VMo3Ru4 (P-6m2)

VMo3Ru4 was derived from WMo3Ru4 (P-6m2; itself made from MoRu by substitution) by replacing W by V.

Structure relaxed by PBEsol in our DFT code. Relaxed separately: the hybrid HSE06 (our DFT code) and the machine-learned potential MACE-MPA-0.

Computing times, on virtual CPUs of a shared AMD EPYC server
Method | k-points | One run
PBEsol (our DFT code) | 15×15×2 | 1.8 min on 1 CPU
r2SCAN (VASP) | 15×15×2 | not given
OFR2 (VASP) | 15×15×2 | not given
HISS (our DFT code) | 12×12×2 | 1.9 min on 8 CPUs
HSE06 (our DFT code) | 12×12×2 | 75 s on 8 CPUs
MACE-MPA-0 | n/a | under 1 s on 1 CPU
One run is the wall time to compute the 8-atom cell from scratch, at fixed geometry with those k-points, plus any analysis of its bands, orbitals and charges, which differs between methods.

PBEsol: This metal's phonons change too much with the k-mesh or smearing to give. HSE06 tends to make a metal's bands too wide and its moments too large, so a GGA is often nearer to measurement. Bulk VMo3Ru4 was computed with parallel spins. At its relaxed geometry under PBEsol, one antiparallel start ends within 15 meV per magnetic atom, so the true order is left open.

data_VMo3Ru4
_symmetry_space_group_name_H-M 'P-6m2'
_symmetry_Int_Tables_number 187
_cell_length_a 2.735
_cell_length_b 2.735
_cell_length_c 17.364
_cell_angle_alpha 90
_cell_angle_beta 90
_cell_angle_gamma 120
loop_
_atom_site_label
_atom_site_fract_x
_atom_site_fract_y
_atom_site_fract_z
Mo1 0.6667 0.3333 0.2461
Mo2 0.6667 0.3333 0.5
Ru1 0.3333 0.6667 0.1196
Ru2 0.3333 0.6667 0.3728
V1 0.6667 0.3333 0

Property | Method and value
Formation energy (eV/atom) | PBEsol gives 0.050, MACE-MPA-0 gives 0.040
Spin moment per atom (μB) | PBEsol gives 0.09, HSE06 gives 0.19
Volume per atom (Å³) | PBEsol gives 14.06, MACE-MPA-0 gives 14.56
Bulk modulus (GPa) | MACE-MPA-0 gives 253

It has no band gap in PBEsol, and the states at the Fermi level are mainly Ru d, Mo d and V d. It has none in HISS or HSE06 either.

At 0 K, PBEsol finds a vibration that is very soft or unstable. In PBEsol it is unstable against its elements.